Tetragonal Sc2NiAl4Ge2 from first principles

The starting structure is a calculated one, made by putting other elements into a structure from the Materials Project or the Crystallography Open Database and relaxing it with the learned potential PET-OMat.

Method
Our DFT code relaxed the cell in r2SCAN, with our DFT code's soft PAW datasets, plane waves to 500 eV, Gaussian smearing of 0.1 eV. A copy was also relaxed with PBEsol (our DFT code) and the machine-learned potential PET-OMat-S.

Computing times, on virtual CPUs of a shared AMD EPYC server
Method | k-points | One run
r2SCAN (our DFT code) | 7×7×7 | 54 s on 1 CPU
r2SCAN (VASP) | 7×7×7 | not given
PBEsol (our DFT code) | 7×7×7 | 36 s on 1 CPU
r2SCAN (our DFT code, second run) | 7×7×7 | 29 s on 1 CPU
HSE06 (our DFT code) | 7×7×7 | 2.2 min on 6 CPUs
HSEsol (our DFT code) | 7×7×7 | 2.4 min on 6 CPUs
PET-OMat-S | n/a | under 1 s on 1 CPU
PBEsol+DMFT (w2dynamics) | 10×10×10 | not given
One run is the wall time to compute the 9-atom cell from scratch, at fixed geometry with those k-points, plus any analysis of its bands, orbitals and charges, which differs between methods. DMFT's k-points and times are for primitive cells, which can have fewer atoms, and one run covers its bands and all the iterations of its loop.

The properties listed below are for a state with no moment on Ni. The density of states is a broadened average over interpolated bands, and can be 20% or more from the value at the Fermi level itself.

Structure
The crystal is tetragonal (I4/mmm). Its primitive cell in extended XYZ format, in Å:
9
Lattice="0 -4.0281 0 -4.0281 0 0 2.014 -2.014 -9.3519" pbc="T T T"
Al -2.014 -4.028 -8.042
Al 0 -2.014 -1.31
Al 0 -2.014 -8.042
Al -2.014 -4.028 -1.31
Sc -2.014 -2.014 -5.863
Sc 0 -4.028 -3.489
Ni 0 0 0
Ge -2.014 -2.014 -3.147
Ge 0 -4.028 -6.205

Stability
At 0 K, PBEsol finds no imaginary vibration at the zone centre.

Properties
Formation energy (eV/atom): r2SCAN gives −0.634, PBEsol gives −0.617, PET-OMat-S gives −0.566
Volume per atom (Å³): r2SCAN gives 16.86, PBEsol gives 16.65, PET-OMat-S gives 17.20
Bulk modulus (GPa): PBEsol gives 103, PET-OMat-S gives 91
Density of states at E_F (states/eV per atom): r2SCAN gives 0.32, PBEsol gives 0.35
Shear modulus (GPa): PBEsol gives 61, PET-OMat-S gives 52

It has no band gap in r2SCAN. It has none in HSE06 or HSEsol either. Dynamical mean-field theory (PBEsol+DMFT in w2dynamics; U = 8.5 eV and J = 0.93 eV on Ni d) describes the paramagnet at 600 K. Such results depend on U and J. The paramagnet is a Fermi liquid. It has a mass enhancement of 1.0 and no large unscreened d moment.